Relaxed structures: Cd4S3Te

Films of Cd4S3Te with (11-20) faces were cut to different thicknesses. Each has the bulk's composition, and bare surfaces. Indices refer to the conventional cell of the ordered crystal (R3m). The in-plane lattice was held at the bulk's, and all atoms relaxed.

Cd4S3Te (R3m), relaxed in HSE06:
{"group": "R3m", "cell": {"a": 4.275, "c": 42.063}, "sites": [["Cd", "3a", 0, 0, 0.2368], ["Cd", "3a", 0, 0, 0.4909], ["Cd", "3a", 0, 0, 0.7451], ["Cd", "3a", 0, 0, 0.9999], ["S", "3a", 0, 0, 0.0601], ["S", "3a", 0, 0, 0.5515], ["S", "3a", 0, 0, 0.8058], ["Te", "3a", 0, 0, 0.304]]}

The (11-20) surface of Cd4S3Te (R3m), 4.2 Å film, relaxed in HSE06:
16
Lattice="14.2366 -0.0026 0 -1.2824 7.2927 0 0 0 15.1139" pbc="T T F"
Te 1.013 1.612 5.949
S 11.339 3.55 6.437
S 7.529 5.273 6.461
S 3.7 6.989 6.461
Cd 3.522 1.593 7.126
Cd -0.532 3.548 7.203
Cd 9.873 5.373 7.249
Cd 6.049 7.1 7.23
Cd 10.514 1.727 7.865
Cd 6.69 3.453 7.884
Cd -1.173 7.195 7.911
Cd 2.881 5.239 7.988
S 8.17 1.627 8.653
S 4.341 3.343 8.653
S 10.698 7.196 8.677
Te 0.372 5.259 9.164

The (11-20) surface of Cd4S3Te (R3m), 4.2 Å film, relaxed in PBEsol:
16
Lattice="14.0996 0.0019 0 -1.2678 7.2096 0 0 0 15.1139" pbc="T T F"
Te 1.008 1.598 5.952
S 11.229 3.511 6.416
S 7.46 5.216 6.442
S 3.67 6.915 6.44
Cd 3.489 1.579 7.149
Cd -0.532 3.502 7.224
Cd 5.993 7.021 7.247
Cd 9.778 5.313 7.266
Cd 10.412 1.708 7.848
Cd 6.627 3.416 7.867
Cd -1.166 7.107 7.89
Cd 2.855 5.184 7.965
S 8.094 1.611 8.672
S 4.304 3.31 8.674
S 10.595 7.116 8.698
Te 0.375 5.203 9.162

The (11-20) surface of Cd4S3Te (R3m), 4.2 Å film, relaxed in r2SCAN:
16
Lattice="14.2074 -0.0056 0 -1.2813 7.2866 0 0 0 15.1139" pbc="T T F"
Te 1.011 1.612 5.937
S 11.318 3.554 6.424
S 3.691 6.982 6.45
S 7.515 5.272 6.451
Cd 3.509 1.586 7.14
Cd -0.53 3.536 7.22
Cd 6.033 7.089 7.247
Cd 9.852 5.368 7.266
Cd 10.493 1.724 7.847
Cd 6.674 3.446 7.867
Cd -1.171 7.179 7.894
Cd 2.869 5.229 7.974
S 8.156 1.629 8.663
S 4.332 3.339 8.664
S 10.677 7.197 8.69
Te 0.37 5.255 9.177

The (11-20) surface of Cd4S3Te (R3m), 6.3 Å film, relaxed in HSE06:
24
Lattice="14.2366 -0.0026 0 -1.2824 7.2927 0 0 0 17.2279" pbc="T T F"
Te 0.953 1.322 6.04
S 11.157 3.293 6.436
S 7.451 5.146 6.478
S 3.698 6.972 6.463
Cd 13.598 3.448 6.711
Cd 3.565 1.675 6.88
Cd 9.868 5.338 6.928
Cd 6.109 7.165 6.915
Cd 0.235 0.311 8.614
S 8.13 1.591 8.614
Cd 10.661 2.042 8.614
S 4.326 3.359 8.614
Cd 6.865 3.85 8.614
Te 0.392 5.183 8.614
Cd 3.184 5.693 8.614
S 10.647 7.068 8.614
Cd 3.565 1.675 10.348
Cd 9.868 5.338 10.3
Cd 6.109 7.165 10.313
Cd 13.598 3.448 10.517
S 11.157 3.293 10.792
S 7.451 5.146 10.75
S 3.698 6.972 10.765
Te 0.953 1.322 11.187

The (11-20) surface of Cd4S3Te (R3m), 6.3 Å film, relaxed in PBEsol:
24
Lattice="14.0996 0.0019 0 -1.2678 7.2096 0 0 0 17.2279" pbc="T T F"
Te 0.946 1.3 6.053
S 11.043 3.245 6.432
S 7.377 5.078 6.473
S 3.658 6.885 6.457
Cd 13.462 3.4 6.771
Cd 3.524 1.65 6.932
Cd 9.77 5.268 6.983
Cd 6.045 7.071 6.968
Cd 0.24 0.345 8.614
S 8.061 1.593 8.614
Cd 10.57 2.042 8.614
S 4.297 3.346 8.614
Cd 6.812 3.829 8.614
Te 0.4 5.149 8.614
Cd 3.167 5.654 8.614
S 10.557 7.01 8.614
Cd 9.77 5.268 10.245
Cd 3.524 1.65 10.295
Cd 6.045 7.071 10.259
Cd 13.462 3.4 10.457
S 11.043 3.245 10.796
S 7.377 5.078 10.755
S 3.658 6.885 10.771
Te 0.946 1.3 11.175

The (11-20) surface of Cd4S3Te (R3m), 6.3 Å film, relaxed in r2SCAN:
24
Lattice="14.2074 -0.0056 0 -1.2813 7.2866 0 0 0 17.2279" pbc="T T F"
Te 0.948 1.315 6.03
S 11.127 3.281 6.425
S 7.433 5.137 6.469
S 3.686 6.963 6.454
Cd 13.566 3.432 6.732
Cd 3.55 1.666 6.9
Cd 6.094 7.151 6.937
Cd 9.846 5.325 6.952
Cd 0.245 0.333 8.614
S 8.116 1.601 8.614
Cd 10.646 2.049 8.614
S 4.32 3.365 8.614
Cd 6.856 3.857 8.614
Te 0.394 5.186 8.614
Cd 3.186 5.698 8.614
S 10.63 7.072 8.614
Cd 3.55 1.666 10.328
Cd 9.846 5.325 10.276
Cd 6.094 7.151 10.291
Cd 13.566 3.432 10.496
S 11.127 3.281 10.803
S 7.433 5.137 10.759
S 3.686 6.963 10.774
Te 0.948 1.315 11.198

The (11-20) surface of Cd4S3Te (R3m), 8.5 Å film, relaxed in HSE06:
32
Lattice="14.2366 -0.0026 0 -1.2824 7.2927 0 0 0 19.3418" pbc="T T F"
Te 0.991 1.378 5.85
S 11.154 3.291 6.433
S 7.437 5.151 6.452
S 3.715 6.981 6.484
Cd 13.601 3.39 6.773
Cd 3.516 1.626 6.984
Cd 9.825 5.284 7.054
Cd 6.103 7.127 7.097
Cd 0.152 0.192 8.254
Cd 10.644 1.985 8.519
Cd 6.835 3.759 8.457
Cd 3.133 5.593 8.487
S 4.32 3.31 8.667
Te 0.345 5.138 8.671
S 10.613 7.028 8.663
S 8.122 1.55 8.756
S 7.481 5.196 10.586
Te 0.986 1.492 10.67
S 11.254 3.382 10.679
S 3.678 6.956 10.675
Cd 10.003 5.632 10.823
Cd 7.476 0.113 10.885
Cd 3.774 1.947 10.854
Cd -0.489 3.839 11.088
Cd 6.744 3.481 12.245
Cd 10.466 1.637 12.288
Cd 2.875 5.272 12.358
Cd 12.96 7.037 12.569
S 8.078 1.504 12.89
S 4.356 3.335 12.858
S 10.513 6.938 12.909
Te 0.35 5.024 13.492

The (11-20) surface of Cd4S3Te (R3m), 8.5 Å film, relaxed in PBEsol:
32
Lattice="14.0996 0.0019 0 -1.2678 7.2096 0 0 0 19.3418" pbc="T T F"
Te 0.991 1.37 5.86
S 11.042 3.244 6.443
S 7.364 5.09 6.459
S 3.68 6.896 6.494
Cd 13.465 3.332 6.856
Cd 3.472 1.595 7.046
Cd 9.724 5.206 7.125
Cd 6.038 7.031 7.172
Cd 0.153 0.207 8.242
Cd 10.55 1.974 8.531
Cd 6.773 3.728 8.463
Cd 3.105 5.542 8.5
S 4.283 3.285 8.686
Te 0.344 5.094 8.705
S 10.523 6.96 8.684
S 8.05 1.547 8.783
Te 0.978 1.489 10.636
S 7.417 5.152 10.559
S 11.156 3.355 10.658
S 3.65 6.89 10.656
Cd 3.739 1.937 10.842
Cd 9.916 5.578 10.811
Cd 7.407 0.124 10.878
Cd -0.481 3.812 11.1
Cd 10.357 1.601 12.217
Cd 6.672 3.426 12.17
Cd 2.839 5.2 12.295
Cd 12.831 6.937 12.486
S 4.314 3.291 12.848
S 7.998 1.486 12.883
S 10.408 6.849 12.898
Te 0.357 4.975 13.481

The (11-20) surface of Cd4S3Te (R3m), 8.5 Å film, relaxed in r2SCAN:
32
Lattice="14.2074 -0.0056 0 -1.2813 7.2866 0 0 0 19.3418" pbc="T T F"
Te 0.989 1.378 5.833
S 11.123 3.28 6.425
S 7.42 5.145 6.44
S 3.709 6.975 6.479
Cd 13.567 3.367 6.803
Cd 3.497 1.611 7.01
Cd 9.8 5.264 7.087
Cd 6.089 7.108 7.135
Cd 0.156 0.206 8.241
Cd 6.822 3.758 8.448
Cd 10.626 1.989 8.521
Cd 3.131 5.592 8.486
S 4.312 3.309 8.673
Te 0.343 5.141 8.678
S 10.594 7.029 8.671
S 8.107 1.555 8.774
S 7.467 5.199 10.568
Te 0.984 1.498 10.664
S 11.234 3.385 10.67
S 3.671 6.953 10.669
Cd 9.986 5.632 10.821
Cd 7.463 0.114 10.894
Cd 3.772 1.949 10.856
Cd -0.484 3.849 11.101
Cd 6.73 3.465 12.206
Cd 10.441 1.621 12.255
Cd 2.856 5.254 12.332
Cd 12.927 7.01 12.539
S 8.06 1.502 12.902
S 4.349 3.331 12.863
S 10.483 6.923 12.917
Te 0.349 5.022 13.509

The (11-20) surface of Cd4S3Te (R3m), 10.6 Å film, relaxed in HSE06:
40
Lattice="14.2366 -0.0026 0 -1.2824 7.2927 0 0 0 21.4558" pbc="T T F"
Te 0.992 1.306 5.834
S 11.106 3.233 6.434
S 7.414 5.109 6.514
S 3.687 6.962 6.506
Cd 13.562 3.328 6.617
Cd 3.512 1.633 6.957
Cd 9.817 5.253 7.031
Cd 6.08 7.111 7.047
Cd 0.164 0.183 8.293
Te 0.359 5.112 8.445
Cd 10.636 1.98 8.581
S 4.322 3.318 8.645
Cd 6.847 3.787 8.594
Cd 3.142 5.614 8.569
S 10.609 7.016 8.628
S 8.114 1.546 8.689
Cd 7.512 0.119 10.728
Te 0.968 1.42 10.728
Cd 3.761 1.931 10.728
S 11.181 3.338 10.728
Cd -0.55 3.783 10.728
S 7.473 5.154 10.728
Cd 10.013 5.642 10.728
S 3.705 6.943 10.728
S 8.114 1.546 12.766
S 4.322 3.318 12.811
S 10.609 7.016 12.828
Cd 10.636 1.98 12.875
Cd 6.847 3.787 12.861
Cd 3.142 5.614 12.887
Te 0.359 5.112 13.011
Cd 0.164 0.183 13.162
Cd 9.817 5.253 14.425
Cd 6.08 7.111 14.409
Cd 3.512 1.633 14.499
Cd 13.562 3.328 14.839
S 7.414 5.109 14.942
S 11.106 3.233 15.022
S 3.687 6.962 14.95
Te 0.992 1.306 15.622

The (11-20) surface of Cd4S3Te (R3m), 10.6 Å film, relaxed in PBEsol:
40
Lattice="14.0996 0.0019 0 -1.2678 7.2096 0 0 0 21.4558" pbc="T T F"
Te 0.99 1.286 5.865
S 10.988 3.185 6.454
S 7.341 5.043 6.535
S 3.647 6.873 6.525
Cd 13.422 3.266 6.701
Cd 3.468 1.603 7.035
Cd 9.717 5.179 7.115
Cd 6.012 7.011 7.128
Cd 0.167 0.2 8.308
Te 0.363 5.065 8.472
Cd 10.538 1.97 8.602
Cd 6.789 3.758 8.617
Cd 3.118 5.563 8.593
S 8.041 1.542 8.716
S 4.289 3.295 8.673
S 10.518 6.953 8.657
Cd 7.442 0.124 10.728
Te 0.962 1.406 10.728
Cd 3.725 1.917 10.728
S 11.073 3.306 10.728
Cd -0.545 3.748 10.728
S 7.409 5.103 10.728
Cd 9.925 5.588 10.728
S 3.673 6.873 10.728
S 8.041 1.542 12.74
S 4.289 3.295 12.783
Cd 6.789 3.758 12.838
S 10.518 6.953 12.799
Cd 10.538 1.97 12.854
Cd 3.118 5.563 12.863
Te 0.363 5.065 12.984
Cd 0.167 0.2 13.147
Cd 9.717 5.179 14.341
Cd 6.012 7.011 14.327
Cd 3.468 1.603 14.421
Cd 13.422 3.266 14.755
S 7.341 5.043 14.921
S 3.647 6.873 14.931
S 10.988 3.185 15.002
Te 0.99 1.286 15.59

The (11-20) surface of Cd4S3Te (R3m), 10.6 Å film, relaxed in r2SCAN:
40
Lattice="14.2074 -0.0056 0 -1.2813 7.2866 0 0 0 21.4558" pbc="T T F"
Te 0.989 1.301 5.818
S 11.072 3.218 6.427
S 7.395 5.099 6.51
S 3.675 6.953 6.502
Cd 13.526 3.301 6.64
Cd 3.492 1.62 6.983
Cd 9.793 5.233 7.064
Cd 6.063 7.092 7.078
Cd 0.169 0.195 8.284
Te 0.359 5.11 8.442
Cd 10.618 1.983 8.586
S 4.315 3.319 8.65
Cd 6.836 3.79 8.599
Cd 3.14 5.613 8.572
S 10.59 7.017 8.633
S 8.099 1.552 8.697
Cd 7.501 0.121 10.728
Te 0.966 1.419 10.728
Cd 3.756 1.93 10.728
S 11.155 3.34 10.728
Cd -0.547 3.787 10.728
S 7.46 5.154 10.728
Cd 9.998 5.645 10.728
S 3.698 6.939 10.728
S 8.099 1.552 12.759
S 4.315 3.319 12.806
S 10.59 7.017 12.823
Cd 10.618 1.983 12.87
Cd 6.836 3.79 12.857
Cd 3.14 5.613 12.883
Te 0.359 5.11 13.014
Cd 0.169 0.195 13.172
Cd 9.793 5.233 14.392
Cd 6.063 7.092 14.378
Cd 3.492 1.62 14.472
Cd 13.526 3.301 14.816
S 7.395 5.099 14.946
S 11.072 3.218 15.029
S 3.675 6.953 14.954
Te 0.989 1.301 15.637
